Relaxed structures: Sr2SeH2

In Sr2SeH2, every Sr atom was replaced by Ca or Ba. Each began in the structure of Sr2SeH2, and the atoms and the lattice relaxed within its symmetry.

Sr2SeH2 (I4/mmm), relaxed in AM05 (VASP):
{"group": "I4/mmm", "cell": {"a": 3.939, "c": 12.815}, "sites": [["H", "4d", 0, 0.5, 0.25], ["Se", "2a", 0, 0, 0], ["Sr", "4e", 0, 0, 0.362]]}

Sr2SeH2 (I4/mmm), relaxed in BEEF-vdW (VASP):
{"group": "I4/mmm", "cell": {"a": 4.014, "c": 13.055}, "sites": [["H", "4d", 0, 0.5, 0.25], ["Se", "2a", 0, 0, 0], ["Sr", "4e", 0, 0, 0.3606]]}

Sr2SeH2 (I4/mmm), relaxed in LDA (SIESTA):
{"group": "I4/mmm", "cell": {"a": 3.884, "c": 12.587}, "sites": [["H", "4d", 0, 0.5, 0.25], ["Se", "2a", 0, 0, 0], ["Sr", "4e", 0, 0, 0.3621]]}

Ca2SeH2 (I4/mmm), relaxed in r2SCAN (our DFT code):
{"group": "I4/mmm", "cell": {"a": 3.745, "c": 11.975}, "sites": [["Ca", "4e", 0, 0, 0.3584], ["H", "4d", 0, 0.5, 0.25], ["Se", "2a", 0, 0, 0]]}

Ca2SeH2 (I4/mmm), relaxed in BEEF-vdW (VASP):
{"group": "I4/mmm", "cell": {"a": 3.795, "c": 12.148}, "sites": [["Ca", "4e", 0, 0, 0.3574], ["H", "4d", 0, 0.5, 0.25], ["Se", "2a", 0, 0, 0]]}

Ba2SeH2 (I4/mmm), relaxed in r2SCAN (our DFT code):
{"group": "I4/mmm", "cell": {"a": 4.198, "c": 13.814}, "sites": [["Ba", "4e", 0, 0, 0.3659], ["H", "4d", 0, 0.5, 0.25], ["Se", "2a", 0, 0, 0]]}

Ba2SeH2 (I4/mmm), relaxed in AM05 (VASP):
{"group": "I4/mmm", "cell": {"a": 4.149, "c": 13.703}, "sites": [["Ba", "4e", 0, 0, 0.3664], ["H", "4d", 0, 0.5, 0.25], ["Se", "2a", 0, 0, 0]]}

Ba2SeH2 (I4/mmm), relaxed in BEEF-vdW (VASP):
{"group": "I4/mmm", "cell": {"a": 4.235, "c": 13.967}, "sites": [["Ba", "4e", 0, 0, 0.3647], ["H", "4d", 0, 0.5, 0.25], ["Se", "2a", 0, 0, 0]]}

Ba2SeH2 (I4/mmm), relaxed in LDA (SIESTA):
{"group": "I4/mmm", "cell": {"a": 4.11, "c": 13.492}, "sites": [["Ba", "4e", 0, 0, 0.3668], ["H", "4d", 0, 0.5, 0.25], ["Se", "2a", 0, 0, 0]]}

Ca2SeH2 (I4/mmm), held on the lattice of Sr2SeH2, relaxed in r2SCAN (our DFT code):
{"group": "I4/mmm", "cell": {"a": 3.965, "c": 12.884}, "sites": [["Ca", "4e", 0, 0, 0.357], ["H", "4d", 0, 0.5, 0.25], ["Se", "2a", 0, 0, 0]]}

Ca2SeH2 (I4/mmm), held on the lattice of Sr2SeH2, relaxed in PBEsol (our DFT code):
{"group": "I4/mmm", "cell": {"a": 3.916, "c": 12.715}, "sites": [["Ca", "4e", 0, 0, 0.3572], ["H", "4d", 0, 0.5, 0.25], ["Se", "2a", 0, 0, 0]]}

Ca2SeH2 (I4/mmm), held on the lattice of Sr2SeH2, relaxed in BEEF-vdW (VASP):
{"group": "I4/mmm", "cell": {"a": 4.014, "c": 13.056}, "sites": [["Ca", "4e", 0, 0, 0.3562], ["H", "4d", 0, 0.5, 0.25], ["Se", "2a", 0, 0, 0]]}

Ca2SeH2 (I4/mmm), held on the lattice of Sr2SeH2, relaxed in HSE06 (our DFT code):
{"group": "I4/mmm", "cell": {"a": 3.961, "c": 12.899}, "sites": [["Ca", "4e", 0, 0, 0.3569], ["H", "4d", 0, 0.5, 0.25], ["Se", "2a", 0, 0, 0]]}

Ca2SeH2 (I4/mmm), held on the lattice of Sr2SeH2, relaxed in LDA (SIESTA):
{"group": "I4/mmm", "cell": {"a": 3.884, "c": 12.587}, "sites": [["Ca", "4e", 0, 0, 0.3571], ["H", "4d", 0, 0.5, 0.25], ["Se", "2a", 0, 0, 0]]}
